Relaxed structures: HfZrTi2Nb4Ge4

A uniaxial stress strained HfZrTi2Nb4Ge4 along [100]. Positive strain is tensile. Indices refer to the conventional cell of the ordered crystal (Amm2). On the tetragonal axes of the simpler crystal in which Zr and Hf aren't told apart, [100] is of the type <110>. The atoms and the rest of the lattice relaxed, so that the only stress is the imposed one.

HfZrTi2Nb4Ge4 (Amm2), relaxed in PBEsol (GPAW):
{"group": "Amm2", "cell": {"a": 5.345, "b": 5.356, "c": 14.515}, "sites": [["Ge", "2a", 0, 0, 0.5385], ["Ge", "2a", 0, 0, 0.8153], ["Ge", "2b", 0.5, 0, 0.0385], ["Ge", "2b", 0.5, 0, 0.3161], ["Hf", "2b", 0.5, 0, 0.5003], ["Nb", "8f", 0.2502, 0.25, 0.6786], ["Ti", "2a", 0, 0, 0.3524], ["Ti", "2b", 0.5, 0, 0.8525], ["Zr", "2a", 0, 0, 0.9995]]}

HfZrTi2Nb4Ge4 (Amm2), -1% uniaxial strain along [100], relaxed in r2SCAN (VASP):
{"group": "Amm2", "cell": {"a": 5.336, "b": 5.404, "c": 14.655}, "sites": [["Ge", "2a", 0, 0, 0.5386], ["Ge", "2a", 0, 0, 0.8152], ["Ge", "2b", 0.5, 0, 0.0386], ["Ge", "2b", 0.5, 0, 0.3165], ["Hf", "2b", 0.5, 0, 0.4998], ["Nb", "8f", 0.2503, 0.25, 0.6787], ["Ti", "2a", 0, 0, 0.3527], ["Ti", "2b", 0.5, 0, 0.8528], ["Zr", "2a", 0, 0, 0.9986]]}

HfZrTi2Nb4Ge4 (Amm2), -1% uniaxial strain along [100], relaxed in PBEsol (GPAW):
{"group": "Amm2", "cell": {"a": 5.291, "b": 5.36, "c": 14.555}, "sites": [["Ge", "2a", 0, 0, 0.5386], ["Ge", "2a", 0, 0, 0.8153], ["Ge", "2b", 0.5, 0, 0.0387], ["Ge", "2b", 0.5, 0, 0.3161], ["Hf", "2b", 0.5, 0, 0.4996], ["Nb", "8f", 0.2502, 0.25, 0.6786], ["Ti", "2a", 0, 0, 0.353], ["Ti", "2b", 0.5, 0, 0.8531], ["Zr", "2a", 0, 0, 0.9988]]}

HfZrTi2Nb4Ge4 (Amm2), +1% uniaxial strain along [100], relaxed in r2SCAN (VASP):
{"group": "Amm2", "cell": {"a": 5.443, "b": 5.396, "c": 14.576}, "sites": [["Ge", "2a", 0, 0, 0.1847], ["Ge", "2a", 0, 0, 0.4616], ["Ge", "2b", 0.5, 0, 0.6833], ["Ge", "2b", 0.5, 0, 0.9617], ["Hf", "2b", 0.5, 0, 0.499], ["Nb", "8f", 0.2504, 0.25, 0.3213], ["Ti", "2a", 0, 0, 0.6484], ["Ti", "2b", 0.5, 0, 0.1483], ["Zr", "2a", 0, 0, 0.0002]]}

HfZrTi2Nb4Ge4 (Amm2), +1% uniaxial strain along [100], relaxed in PBEsol (GPAW):
{"group": "Amm2", "cell": {"a": 5.398, "b": 5.352, "c": 14.475}, "sites": [["Ge", "2a", 0, 0, 0.1847], ["Ge", "2a", 0, 0, 0.4616], ["Ge", "2b", 0.5, 0, 0.6838], ["Ge", "2b", 0.5, 0, 0.9616], ["Hf", "2b", 0.5, 0, 0.499], ["Nb", "8f", 0.2503, 0.25, 0.3214], ["Ti", "2a", 0, 0, 0.6482], ["Ti", "2b", 0.5, 0, 0.1481], ["Zr", "2a", 0, 0, 0.9999]]}

HfZrTi2Nb4Ge4 (Amm2), +2% uniaxial strain along [100], relaxed in r2SCAN (VASP):
{"group": "Amm2", "cell": {"a": 5.497, "b": 5.393, "c": 14.537}, "sites": [["Ge", "2a", 0, 0, 0.1847], ["Ge", "2a", 0, 0, 0.4617], ["Ge", "2b", 0.5, 0, 0.6833], ["Ge", "2b", 0.5, 0, 0.9618], ["Hf", "2b", 0.5, 0, 0.4984], ["Nb", "8f", 0.2504, 0.25, 0.3213], ["Ti", "2a", 0, 0, 0.649], ["Ti", "2b", 0.5, 0, 0.1488], ["Zr", "2a", 0, 0, 0.9996]]}

HfZrTi2Nb4Ge4 (Amm2), +2% uniaxial strain along [100], relaxed in PBEsol (GPAW):
{"group": "Amm2", "cell": {"a": 5.452, "b": 5.348, "c": 14.436}, "sites": [["Ge", "2a", 0, 0, 0.1847], ["Ge", "2a", 0, 0, 0.4617], ["Ge", "2b", 0.5, 0, 0.6838], ["Ge", "2b", 0.5, 0, 0.9618], ["Hf", "2b", 0.5, 0, 0.4984], ["Nb", "8f", 0.2503, 0.25, 0.3213], ["Ti", "2a", 0, 0, 0.6487], ["Ti", "2b", 0.5, 0, 0.1486], ["Zr", "2a", 0, 0, 0.9994]]}

HfZrTi2Nb4Ge4 (Amm2), +2% uniaxial strain along [100], other dimensions held, relaxed in r2SCAN (VASP):
{"group": "Amm2", "cell": {"a": 5.497, "b": 5.4, "c": 14.615}, "sites": [["Ge", "2a", 0, 0, 0.1849], ["Ge", "2a", 0, 0, 0.4614], ["Ge", "2b", 0.5, 0, 0.6834], ["Ge", "2b", 0.5, 0, 0.9616], ["Hf", "2b", 0.5, 0, 0.4986], ["Nb", "8f", 0.2504, 0.25, 0.3213], ["Ti", "2a", 0, 0, 0.6488], ["Ti", "2b", 0.5, 0, 0.1486], ["Zr", "2a", 0, 0, 0.9999]]}

HfZrTi2Nb4Ge4 (Amm2), +2% uniaxial strain along [100], other dimensions held, relaxed in PBEsol (GPAW):
{"group": "Amm2", "cell": {"a": 5.452, "b": 5.356, "c": 14.515}, "sites": [["Ge", "2a", 0, 0, 0.1848], ["Ge", "2a", 0, 0, 0.4614], ["Ge", "2b", 0.5, 0, 0.684], ["Ge", "2b", 0.5, 0, 0.9615], ["Hf", "2b", 0.5, 0, 0.4987], ["Nb", "8f", 0.2503, 0.25, 0.3214], ["Ti", "2a", 0, 0, 0.6485], ["Ti", "2b", 0.5, 0, 0.1484], ["Zr", "2a", 0, 0, 0.9997]]}
